Computed properties of NbAu3 (P4/nmm)

This crystal was modelled from VAu3 (P4/nmm) by replacing V by Nb.

r2SCAN: meta-GGA DFT (our DFT code), gave the structure
HSE06: hybrid DFT (our DFT code), relaxed for itself
PBEsol: plane-wave DFT (our DFT code), relaxed for itself
MACE-MPA-0: machine-learned potential, relaxed for itself

Computing times, on virtual CPUs of a shared Intel Xeon server
Method | k-points | One run
r2SCAN (our DFT code) | 12×12×3 | 2.1 min on 1 CPU
PBEsol (our DFT code) | 12×12×3 | 89 s on 1 CPU
r2SCAN+SOC (our DFT code) | 12×12×3 | 2.2 min on 2 CPUs
MS0 (VASP) | 12×12×3 | not given
HISS (our DFT code) | 10×10×3 | 90 s on 8 CPUs
HSE06 (our DFT code) | 10×10×3 | 91 s on 8 CPUs
MACE-MPA-0 | n/a | under 1 s on 1 CPU
One run is the wall time to compute the 8-atom cell from scratch, at fixed geometry with those k-points, plus any analysis of its bands, orbitals and charges, which differs between methods.

The cell's proportions changed by 26% as it relaxed. HSE06 tends to make a metal's bands too wide and its moments too large, so a GGA is often nearer to measurement. The density of states is a broadened average over interpolated bands, and can be 20% or more from the value at the Fermi level itself.

The crystal is tetragonal, P4/nmm (No. 129, origin choice 1), with a = 3.481 Å, c = 11.735 Å. Its sites are Nb 2c (1/2, 0, 0.0620); Au 2c (1/2, 0, 0.3127), 2c (0, 1/2, 0.4379), 2c (0, 1/2, 0.1873).

At 0 K, r2SCAN finds it unstable, with imaginary vibration at the zone centre (down to 53i cm⁻¹).

Property | r2SCAN | HSE06 | PBEsol | MACE-MPA-0
Formation energy (eV/atom) | −0.045 | −0.020 | −0.041 | −0.033
Volume per atom (Å³) | 17.77 | 17.70 | 17.27 | 18.21
Density of states at E_F (states/eV per atom) | 0.70 | 0.47 | 0.76 | n/a
Highest phonon at Γ (cm⁻¹) | 172 | n/a | n/a | 140

It has no band gap in r2SCAN. It has none in HISS or HSE06 either.